Crystal record: Cs2RbMn3F9 (P63/mmc)

The starting structure is that of CsMnF3 (P63/mmc), with the Cs on one of its sites replaced by Rb.

VASP relaxed the atoms and the lattice in PBE+U, with PBE PAW potentials (F, Mn_pv, Rb_sv, Cs_sv), a 520 eV cutoff, Gaussian smearing of 0.05 eV, U = 3.9 eV on Mn d and 4×4×2 k-points along the computed cell's own vectors. r2SCAN was run once at that geometry, with no U, from the same starting spins. The spins are collinear and spin–orbit coupling is left out, so no moment has an orbital part. An atom's moment is the part within a sphere round it, so the atoms' moments needn't add up to the cell's. In a test, such moments on V to Ni lay typically 0.2 to 0.4 μB from measured ordered moments. In a test, a search of spin orders like the one below ended with antiparallel spins for three in four known antiferromagnets, and with parallel ones for seven in eight ferromagnets.

Computing times, on virtual CPUs of a shared Intel Xeon server
Method | k-points | Work | Runs | Total CPU time
PBE+U (VASP) | 4×4×2 | 1 cell of 30 atoms, relaxed | 6 | 4.1 h
r2SCAN (VASP) | 4×4×2 | 1 cell of 30 atoms, fixed geometry | 1 | 1.7 h
A total includes any relaxation, mostly from another method's geometry, and further runs for band edges, spin states, other properties or references, whose cells and meshes can differ.

The PBE+U formation energy is against the pure elements, each relaxed by the same method but with no U on Mn. It includes the fitted corrections of Wang et al. (2021) that the Materials Project uses: −0.462 eV for each F and −1.668 eV for each Mn. In a test on known compounds, such values lay typically 0.05 eV per atom from measured enthalpies, and over 0.18 in one case of ten. It doesn't show whether the crystal is stable against other compounds.

Net spin moment of the 30-atom cell: PBE+U gives 0.00 μB, r2SCAN gives 0.00 μB
Formation energy: PBE+U gives −3.012 eV/atom
Volume: PBE+U gives 17.42 Å³ per atom

In PBE+U the state given has antiparallel spins that cancel, and a gap at the computed k-points. Its spins started with sizes of 5 μB on Mn. The crystal was first relaxed from a start with parallel spins, and two other patterns of signs were then tried at that geometry. The lower lay 14 meV per atom of Mn below the first state, so it was relaxed in its turn and is the one given. The first had parallel spins, with a net moment of 30.00 μB for this cell. An order that wasn't tried may lie lower. The relaxation kept the symmetry of the atoms and their starting spins. Any distortions of under 0.02 Å were then averaged out.

The crystal is hexagonal (P63/mmc). Its 30-atom cell in fractional coordinates:
a, b, c = 6.285, 6.285, 15.28 Å; α, β, γ = 90°, 90°, 120°
F 0.1638 0.8362 0.5813
F 0.1638 0.3275 0.9187
F 0.6725 0.8362 0.9187
F 0.1638 0.8362 0.9187
F 0.8362 0.1638 0.4187
F 0.3275 0.1638 0.0813
F 0.0412 0.5206 0.75
F 0.5206 0.0412 0.25
F 0.5206 0.4794 0.25
F 0.4794 0.5206 0.75
F 0.4794 0.9588 0.75
F 0.9588 0.4794 0.25
F 0.6725 0.8362 0.5813
F 0.8362 0.6725 0.0813
F 0.8362 0.1638 0.0813
F 0.3275 0.1638 0.4187
F 0.1638 0.3275 0.5813
F 0.8362 0.6725 0.4187
Mn 0 0 0.5
Mn 0.6667 0.3333 0.1524
Mn 0.3333 0.6667 0.6524
Mn 0.3333 0.6667 0.8476
Mn 0.6667 0.3333 0.3476
Mn 0 0 0
Rb 0 0 0.75
Rb 0 0 0.25
Cs 0.6667 0.3333 0.5984
Cs 0.3333 0.6667 0.0984
Cs 0.3333 0.6667 0.4016
Cs 0.6667 0.3333 0.9016

Spin moments in μB, in the same order of atoms:
PBE+U: 0.00 0.00 0.00 0.00 0.00 0.00 0.00 0.00 0.00 0.00 0.00 0.00 0.00 0.00 0.00 0.00 0.00 0.00 4.66 4.66 −4.66 4.66 −4.66 −4.66 0.00 0.00 0.00 0.00 0.00 0.00
r2SCAN: 0.00 0.00 0.00 0.00 0.00 0.00 0.00 0.00 0.00 0.00 0.00 0.00 0.00 0.00 0.00 0.00 0.00 0.00 4.60 4.60 −4.60 4.60 −4.60 −4.60 0.00 0.00 0.00 0.00 0.00 0.00